Computed properties of Eu2AgCuAs2 (P-6m2)

This crystal was built from Eu2AgCuP2 (P-6m2; itself made from EuAgAs by substitution) by replacing P by As.

PBEsol: plane-wave DFT (VASP), gave the structure
MACE-MPA-0: machine-learned potential, relaxed for itself
SCAN: meta-GGA DFT (VASP), at the PBEsol geometry

Computing times, on virtual CPUs of a shared server
Method | k-points | One run
PBEsol (VASP) | 11×11×5 | 3.1 min on 12 CPUs
SCAN (VASP) | 11×11×5 | 15 min on 8 CPUs
MACE-MPA-0 | n/a | under 1 s on 1 CPU
One run is the wall time to compute the 6-atom cell from scratch, at fixed geometry with those k-points, plus any analysis of its bands, orbitals and charges, which differs between methods.

The density of states is a broadened average over interpolated bands, and can be 20% or more from the value at the Fermi level itself. The orbitals' densities at the program's own Fermi level add up to more than the PBEsol density of states. Two such values in three are over 10% too low, and some by half. PBEsol: Without U the 4f levels lie too near the Fermi level. SCAN: Without U the 4f levels lie too near the Fermi level. The spins were started parallel, and another order may lie lower.

The crystal is hexagonal (P-6m2). Its primitive cell in extended XYZ format, in Å:
6
Lattice="4.3219 0 0 -2.161 3.7429 0 0 0 7.8648" pbc="T T T"
As 0 2.495 3.932
As 0 0 0
Cu 0 0 3.932
Ag 0 2.495 0
Eu 2.161 1.248 2.01
Eu 2.161 1.248 5.855

At 0 K, MACE-MPA-0 finds no imaginary vibration in a supercell of 24 atoms.

Formation energy (eV/atom): PBEsol gives −0.830, MACE-MPA-0 gives −0.789
Spin moment per atom (μB): PBEsol gives 2.33, SCAN gives 2.33
Volume per atom (Å³): PBEsol gives 21.20, MACE-MPA-0 gives 23.07
Bulk modulus (GPa): MACE-MPA-0 gives 56
Density of states at E_F (states/eV per atom): PBEsol gives 0.80, SCAN gives 0.55

It has no band gap in PBEsol, and the states at the Fermi level are mainly Eu f. Local-orbital PBE in the program PySCF disagrees on the density of states at E_F, giving 0.07 states/eV per atom.